Ti2MnIr2PdIn2 (P-4m2)

This crystal was derived from Ti2MnIr2PdAl2 (P-4m2) by replacing Al by In.

How was it computed?
We optimised the atoms and lattice with plane-wave r2SCAN in VASP, keeping the symmetry. We then ran RPA@r2SCAN (VASP) on the result. For comparison we relaxed it with PBEsol (VASP) and the machine-learned potential PET-OMat-S.

Computing times, on virtual CPUs of a shared Intel Xeon server
Method | k-points | One run
r2SCAN (VASP) | 8×8×6 | not given
r2SCAN (GPAW) | 8×8×6 | 4 min on 8 CPUs
PBEsol (VASP) | 8×8×6 | not given
RPA@r2SCAN (VASP) | n/a | not given
PET-OMat-S | n/a | under 1 s on 1 CPU
One run is the wall time to compute the 8-atom cell from scratch, at fixed geometry with those k-points, plus any analysis of its bands, orbitals and charges, which differs between methods. The RPA's time for a cell covers about twenty starts of its program, on the primitive cell and several k-meshes, which count as one run.

The properties listed below are for a state with no moment on Mn. The formation energy's elemental references include antiferromagnetic fcc Mn. The RPA's numerical error is about 5 meV per atom in a crystal with a clear gap and 15 in one without, or at times three times that, so it doesn't resolve smaller differences. Its formation energies count from magnetic elements whose own energies can be 0.1 to 0.2 eV per atom off. The density of states is a broadened average over interpolated bands, and can be 20% or more from the value at the Fermi level itself.

What does the calculation predict?
Property | r2SCAN | PBEsol | RPA@r2SCAN | PET-OMat-S
Formation energy (eV/atom) | −0.498 | −0.469 | −0.534 | −0.447
Volume per atom (Å³) | 15.50 | 15.19 | n/a | 15.81
Bulk modulus (GPa) | n/a | n/a | n/a | 170
Density of states at E_F (states/eV per atom) | 0.32 | 0.35 | n/a | n/a

It has no band gap in r2SCAN.

What is known of its stability?
At 0 K, PET-OMat-S finds no imaginary vibration in a supercell of 64 atoms.

Where are the atoms?
The crystal is tetragonal (P-4m2). Its primitive cell in POSCAR format:
Ti2MnIr2PdIn2
1.0
-4.3815 0 0
0 -4.3815 0
0 0 6.4599
In Ti Mn Pd Ir
2 2 1 1 2
Direct
0 0.5 0.7524
0.5 0 0.2476
0 0.5 0.2329
0.5 0 0.7671
0 0 0
0.5 0.5 0.5
0.5 0.5 0
0 0 0.5